Tetragonal Ta3SbO10 from first principles

Ta3SbO10 was derived from Ta3NbO10 (P4mm; itself made from Ta2O5 by substitution) by replacing Nb by Sb.

Method
PBEsol: plane-wave DFT (VASP), gave the structure
HSE06@PBE: hybrid DFT (GPAW), at the PBEsol geometry
PET-OMat-S: machine-learned potential, relaxed for itself

Computing times, on virtual CPUs of a shared server
Method | k-points | One run
PBEsol (VASP) | 5×5×3 | not given
TPSS (VASP) | 5×5×3 | not given
HSE06@PBE (GPAW) | 3×3×2 | 2.5 min on 6 CPUs
PET-OMat-S | n/a | under 1 s on 1 CPU
One run is the wall time to compute the 14-atom cell from scratch, at fixed geometry with those k-points, plus any analysis of its bands, orbitals and charges, which differs between methods.

A machine-learned potential finds that this structure, once disturbed, distorts and gains at least 69 meV per atom. The HSE06@PBE k-mesh misses a band edge, which was reached by a step of 0.35 eV along the PBEsol bands.

Structure
The crystal is tetragonal (P4mm). Its primitive cell in extended XYZ format, in Å:
14
Lattice="5.2759 0 0 0 5.2759 0 0 0 9.4199" pbc="T T T"
O 0 0 0.03
O 3.962 1.314 2.357
O 1.314 3.962 2.357
O 1.319 1.319 7.07
O 1.314 1.314 2.357
O 2.638 2.638 4.693
O 1.319 3.957 7.07
O 3.957 1.319 7.07
O 3.962 3.962 2.357
O 3.957 3.957 7.07
Sb 2.638 2.638 2.775
Ta 0 0 1.907
Ta 0 0 7.557
Ta 2.638 2.638 6.559

Ta has 5 O at 1.87 to 1.93 Å; Sb has 5 O at 1.92 Å.

Properties
Band gap (eV): PBEsol gives 1.39, HSE06@PBE gives 3.25
Formation energy (eV/atom): PBEsol gives −2.348
Volume per atom (Å³): PBEsol gives 18.73, PET-OMat-S gives 19.08
Harmonic-mean electron mass (m_e): PBEsol gives 0.901
Harmonic-mean hole mass (m_e): PBEsol gives 1.54

In PBEsol the gap is indirect; the valence edge is mainly O p; the conduction edge is mainly Sb s, O p and Ta d.

Stability
At 0 K, PET-OMat-S finds it unstable, with imaginary vibration at the zone centre (down to 158i cm⁻¹).